Crystal record: Sc4VFe3O12 (P-1)

This crystal was derived from ScVO3 (Pnma) by replacing 75% of the V by Fe in an ordered pattern.

How was it computed?
We optimised the atoms and lattice with plane-wave r2SCAN in our DFT code, keeping the symmetry. We then ran GAM (VASP) on the result. For comparison we relaxed it with PBEsol (our DFT code).

Computing times, on virtual CPUs of a shared AMD EPYC server
Method | k-points | One run
r2SCAN (our DFT code) | 6×5×7 | 2 min on 6 CPUs
PBEsol (our DFT code) | 6×5×7 | 3.5 min on 2 CPUs
GAM (VASP) | 6×5×7 | not given
r2SCAN (our DFT code, second run) | 6×5×7 | 2.3 min on 8 CPUs
HSE06 (our DFT code) | 6×5×7 | 3.2 min on 16 CPUs
One run is the wall time to compute the 20-atom cell from scratch, at fixed geometry with those k-points, plus any analysis of its bands, orbitals and charges, which differs between methods.

r2SCAN tends to overstate a metal's moments. r2SCAN often misses the gap of magnetic compounds like this one. GAM is a nonseparable gradient functional of the Minnesota family, made for molecules, including those with transition metals. The density of states is a broadened average over interpolated bands, and can be 20% or more from the value at the Fermi level itself. The spins were started parallel, and another order may lie lower.

Where are the atoms?
The crystal is triclinic (P-1). Its primitive cell in extended XYZ format, in Å:
20
Lattice="-0.0048 -0.0377 5.3818 7.5472 -0.0137 -0.006 -0.0088 5.0526 -0.0345" pbc="T T T"
O 1.921 3.241 2.319
O 5.612 1.76 3.023
O 5.594 0.721 0.341
O 1.939 4.28 5
O 4.357 3.501 0.999
O 3.176 1.5 4.343
O 3.177 0.878 1.561
O 4.356 4.123 3.781
O 7.018 4.107 3.649
O 0.515 0.894 1.692
O 0.517 1.584 4.376
O 7.016 3.417 0.966
Sc 1.857 2.395 0.362
Sc 5.676 2.606 4.979
Sc 5.703 4.898 2.265
Sc 1.831 0.104 3.076
Fe 0 0 0
Fe -0.007 2.507 2.674
Fe 3.767 2.501 2.671
V 3.774 -0.007 -0.003

What does the calculation predict?
Formation energy (eV/atom): r2SCAN gives −2.812
Spin moment per atom (μB): r2SCAN gives 0.75, PBEsol gives 0.10, GAM gives 0.75
Volume per atom (Å³): r2SCAN gives 10.26
Density of states within 0.4 eV of E_F (states/eV per atom): r2SCAN gives 0.31, PBEsol gives 0.54, GAM gives 0.53

It has no band gap in r2SCAN, and the states at the Fermi level are mainly Fe d and V d. PBEsol+DMFT in the program w2dynamics has no result, as it moved more charge than its fixed density allows.